Crystal record: NaLiRb2S2 (C2)

NaLiRb2S2 was derived from NaLiH2S2 (C2) by replacing H by Rb.

How was it computed?
We optimised the atoms and lattice with plane-wave PBEsol in Quantum ESPRESSO, keeping the symmetry. We then ran the hybrid HSE06 (VASP) on the result.

Computing times, on virtual CPUs of a shared Intel Xeon server
Method | k-points | One run
PBEsol (Quantum ESPRESSO) | 5×5×3 | 2.9 min on 1 CPU
B1WC (VASP) | 3×3×2 | not given
HSE06 (VASP) | 4×4×3 | not given
One run is the wall time to compute the 6-atom cell from scratch, at fixed geometry with those k-points, plus any analysis of its bands, orbitals and charges, which differs between methods. Semilocal runs correct the energies, forces and stresses of HSE06 (VASP) for a coarse k-mesh, and a single run's time leaves them out.

An atom moved by 1.3 Å as the cell relaxed, so its bonds may not be those that it was built with. The cell's proportions changed by 44% as it relaxed. A machine-learned potential finds that this structure, once disturbed, distorts and gains at least 75 meV per atom. The relaxed crystal lies within 0.1 Å of the higher symmetry C2/m. In a test of crystals so near a higher symmetry, about one in twenty had stopped over 1 meV per atom short of its minimum. The formation energy's elemental references include the S8 molecule. The HSE06 k-mesh is coarse, which can put its gap about 0.05 eV off.

What does the calculation predict?
Band gap (eV): PBEsol gives 1.86, HSE06 gives 2.93
Formation energy (eV/atom): PBEsol gives −0.969
Volume per atom (Å³): PBEsol gives 28.88
Harmonic-mean electron mass (m_e): PBEsol gives 0.295, HSE06 gives 0.319

In PBEsol the gap is direct; the valence edge is mainly S p; the conduction edge is mainly Rb s, S s and Na s. r2SCAN in the program VASP has no result, as its relaxation didn't settle in 14 steps. MS-PBEl in the program VASP has no result, as its relaxation didn't settle in 14 steps.

What is known of its stability?
At 0 K, the machine-learned potential PET-OMAD-S finds a vibration that is very soft or unstable.

Where are the atoms?
The crystal is monoclinic (C2). Its primitive cell in JSON:
{"lattice_angstrom": [[3.9867, -3.2422, 0.2354], [3.9867, 3.2422, 0.2354], [0.1861, 0.0, 6.7151]], "species": ["Rb", "Rb", "Li", "Na", "S", "S"], "fractional": [[0.55, 0.7051, 0.2594], [0.2949, 0.45, 0.7406], [0.9228, 0.0772, 0.5], [0.9211, 0.0789, 0.0], [0.145, 0.2996, 0.2633], [0.7004, 0.855, 0.7367]]}